Computed properties of NiAgPd2Al2 (P3m1)

This crystal was derived from NiAgCu2In2 (P3m1; itself made from Cu2In by substitution) by replacing Cu by Pd, then replacing In by Al.

Method
We optimised the atoms and lattice with plane-wave PBEsol in our DFT code, keeping the symmetry. For comparison we relaxed it with the hybrid HSE06 (our DFT code) and the machine-learned potential MACE-MPA-0.

Computing times, on virtual CPUs of a shared AMD EPYC server
Method | k-points | One run
PBEsol (our DFT code) | 10×10×7 | 38 s on 1 CPU
SCAN+rVV10 (VASP) | 10×10×7 | not given
r2SCAN (GPAW) | 10×10×7 | not given
HSE06 (our DFT code) | 8×8×6 | 54 s on 4 CPUs
MACE-MPA-0 | n/a | under 1 s on 1 CPU
One run is the wall time to compute the 6-atom cell from scratch, at fixed geometry with those k-points, plus any analysis of its bands, orbitals and charges, which differs between methods.

The properties listed below are for a state with no moment on Ni. HSE06 tends to make a metal's bands too wide and its moments too large, so a GGA is often nearer to measurement. The density of states is a broadened average over interpolated bands, and can be 20% or more from the value at the Fermi level itself.

Structure
The crystal is trigonal (P3m1). Its primitive cell in fractional coordinates:
a, b, c = 4.22, 4.22, 5.419 Å; α, β, γ = 90°, 90°, 120°
Ni 0.3333 0.6667 0.7781
Pd 0 0 0.5001
Pd 0.6667 0.3333 0.2143
Ag 0 0 0.9888
Al 0.6667 0.3333 0.7051
Al 0.3333 0.6667 0.3135

Properties
Property | PBEsol | HSE06 | MACE-MPA-0
Formation energy (eV/atom) | −0.560 | −0.645 | −0.542
Volume per atom (Å³) | 13.93 | 14.19 | 14.51
Bulk modulus (GPa) | n/a | n/a | 135
Density of states at E_F (states/eV per atom) | 0.43 | 0.32 | n/a

It has no band gap in PBEsol. It has none in HSE06 either. RPA@r2SCAN in the program VASP has no result, as it didn't converge within the allowed steps.

Stability
At 0 K, MACE-MPA-0 finds no imaginary vibration in a supercell of 48 atoms.